Relaxed structures: W2SSe2Te

One point defect at a time was put into W2SSe2Te: Se vacancy (site 1 of 2); Se-on-W antisite (next to 3 S and 3 Se); W vacancy (next to 3 Se and 3 Te). The perfect cell has 24 atoms. Its lattice was held, and the atoms relaxed.

A neutral Se-on-W antisite (next to 3 S and 3 Se) in W2SSe2Te (P3m1), 24-atom cell, relaxed in r2SCAN+D3(BJ) (VASP):
24
Lattice="3.319 -5.7487 0 -6.6381 0 0 0 0 -13.1979" pbc="T T T"
Se -1.708 -4.805 -11.362
Se 1.574 -4.697 -11.438
Se 0.027 -2.018 -11.438
Se -3.395 -1.947 -11.431
W -3.414 -3.771 -9.725
W -0.036 -3.84 -9.701
W -4.984 -1.051 -9.725
Se -1.053 -0.595 -9.68
S -3.378 -1.937 -8.259
S -1.7 -4.801 -8.244
S 1.57 -4.661 -8.147
S 0.056 -2.039 -8.147
Se -3.361 -3.841 -5.126
Se -0.04 -3.842 -5.121
Se -5.018 -0.971 -5.126
Se -1.703 -0.97 -5.123
W -1.705 -4.803 -3.481
W 1.622 -4.802 -3.479
W -3.362 -1.928 -3.476
W -0.04 -1.924 -3.479
Te -3.36 -3.845 -1.574
Te -0.042 -3.843 -1.583
Te -5.021 -0.967 -1.574
Te -1.701 -0.969 -1.576

A neutral Se-on-W antisite (next to 3 S and 3 Se) in W2SSe2Te (P3m1), 24-atom cell, relaxed in rev-vdW-DF2 (VASP):
24
Lattice="3.3227 -5.755 0 -6.6453 0 0 0 0 -13.2077" pbc="T T T"
Se 1.576 -4.695 -11.473
Se 0.033 -2.023 -11.473
Se -3.383 -1.94 -11.456
Se -1.719 -4.816 -11.395
W -0.049 -3.852 -9.711
W -3.415 -3.774 -9.733
W -4.988 -1.051 -9.733
Se -1.066 -0.602 -9.685
S -3.368 -1.932 -8.256
S -1.712 -4.812 -8.237
S 1.569 -4.655 -8.133
S 0.064 -2.049 -8.133
Se -3.365 -3.844 -5.148
Se -0.04 -3.847 -5.141
Se -5.023 -0.972 -5.148
Se -1.704 -0.971 -5.146
W -1.708 -4.81 -3.481
W 1.624 -4.808 -3.479
W -3.364 -1.929 -3.475
W -0.04 -1.925 -3.479
Te -3.363 -3.849 -1.551
Te -0.042 -3.848 -1.562
Te -5.026 -0.969 -1.551
Te -1.703 -0.97 -1.553

A neutral W vacancy (next to 3 Se and 3 Te) in W2SSe2Te (P3m1), 24-atom cell, spin-polarized, relaxed in r2SCAN+D3(BJ) (VASP):
{"group": "P3m1", "cell": {"a": 6.638, "c": 13.198}, "sites": [["S", "1a", 0, 0, 0.6224], ["S", "3d", 0.5005, 0.001, 0.6211], ["Se", "1a", 0, 0, 0.8614], ["Se", "1b", "1/3", "2/3", 0.3841], ["Se", "3d", 0.0014, 0.5007, 0.8614], ["Se", "3d", 0.3105, 0.1553, 0.3913], ["Te", "1b", "1/3", "2/3", 0.147], ["Te", "3d", 0.3356, 0.1678, 0.1122], ["W", "1b", "1/3", "2/3", 0.734], ["W", "3d", 0.3339, 0.1669, 0.7351], ["W", "3d", 0.5231, 0.0462, 0.2756]]}

A neutral W vacancy (next to 3 Se and 3 Te) in W2SSe2Te (P3m1), 24-atom cell, spin-polarized, relaxed in rev-vdW-DF2 (VASP):
{"group": "P3m1", "cell": {"a": 6.645, "c": 13.208}, "sites": [["S", "1a", 0, 0, 0.6215], ["S", "3d", 0.5006, 0.0012, 0.62], ["Se", "1a", 0, 0, 0.8628], ["Se", "1b", "1/3", "2/3", 0.3851], ["Se", "3d", 0.0015, 0.5008, 0.8629], ["Se", "3d", 0.3104, 0.1552, 0.3929], ["Te", "1b", "1/3", "2/3", 0.1445], ["Te", "3d", 0.3343, 0.1671, 0.1111], ["W", "1b", "1/3", "2/3", 0.7338], ["W", "3d", 0.334, 0.167, 0.7351], ["W", "3d", 0.5226, 0.0452, 0.275]]}
